Computed properties of IrAlO4 (Cmmm)

The starting structure is a calculated one, made by putting other elements into a structure from the Materials Project or the Crystallography Open Database and relaxing it with the learned potential PET-OMat.

Our DFT code relaxed the cell in r2SCAN, with our DFT code's soft PAW datasets, plane waves to 500 eV, Gaussian smearing of 0.1 eV. A copy was also relaxed with PBEsol (our DFT code).

Computing times, on virtual CPUs of a shared AMD EPYC server
Method | k-points | One run
r2SCAN (our DFT code) | 8×8×12 | 33 s on 1 CPU
PBEsol (our DFT code) | 8×8×12 | 25 s on 1 CPU
rSCAN (VASP) | 8×8×12 | not given
MS0 (VASP) | 8×8×12 | not given
HSEsol (our DFT code) | 7×7×10 | 68 s on 2 CPUs
HSE06 (our DFT code) | 7×7×10 | 72 s on 2 CPUs
RPA@r2SCAN (VASP) | n/a | not given
One run is the wall time to compute the 6-atom cell from scratch, at fixed geometry with those k-points, plus any analysis of its bands, orbitals and charges, which differs between methods. The RPA's time for a cell covers about twenty starts of its program, on the primitive cell and several k-meshes, which count as one run.

The plasma energy is the unscreened one, from the bands' slopes on the Fermi surface, which was sampled on a fine grid of its own, and not on the k-mesh. It is not the plasmon's energy, which is shifted by transitions between bands. Among metals that have been measured, Drude fits to optical data mostly come within 10% of such values for simple and noble metals. They are up to about 40% lower for transition metals and their compounds, and lower still for strongly correlated ones. The mean over directions is a root mean square. Spin-orbit coupling can matter with Ir: in tests on metals with 5d elements, it lowered the plasma energy by 5% typically and 17% at most. The resistivity is only the part that phonons cause in a perfect, ordered crystal, by the Boltzmann equation with harmonic phonons and no thermal expansion. In tests, half of 74 compounds measured 1.1 to 2 times r2SCAN's value, or 1.2 to 2.1 times PBEsol's, in part from their defects. A quarter measured more, carbides often several times as much, and a few about a third less than was computed. Oxides are less sure: in IrO₂, both functionals give only about a quarter of a clean crystal's value. Spin-orbit coupling is left out, and can matter with Ir: in tests with Ta, W, Re, Ir and Pt, leaving it out put the resistivity 4 to 36% low. The mean over directions is the inverse of the mean conductivity, and is near a polycrystal's value.

The crystal is orthorhombic, Cmmm (No. 65), with a = 6.223 Å, b = 6.293 Å, c = 3.011 Å. Its sites are O 4h (0.190, 0, 1/2), 4i (0, 0.302, 0); Al 2a (0, 0, 0); Ir 2c (0, 1/2, 1/2).

Formation energy (eV/atom): r2SCAN gives −1.823, PBEsol gives −1.725
Volume per atom (Å³): r2SCAN gives 9.83, PBEsol gives 9.82
Resistivity from phonons at 300 K (mean over directions), in μΩ cm: PBEsol gives 22.2
Drude plasma energy (mean over directions), in eV: r2SCAN gives 2.18, PBEsol gives 2.21

It has no band gap in r2SCAN, and the states at the Fermi level are mainly Ir d and O p. It has none in HSEsol or HSE06 either.

At 0 K, r2SCAN finds no imaginary vibration in a supercell of 216 atoms. The RPA's numerical error is about 5 meV per atom in a crystal with a clear gap and 15 in one without, or at times three times that, so it doesn't resolve smaller differences. In RPA@r2SCAN (VASP), at the r2SCAN geometry, this crystal's formation energy from the elements is −1.753 eV/atom.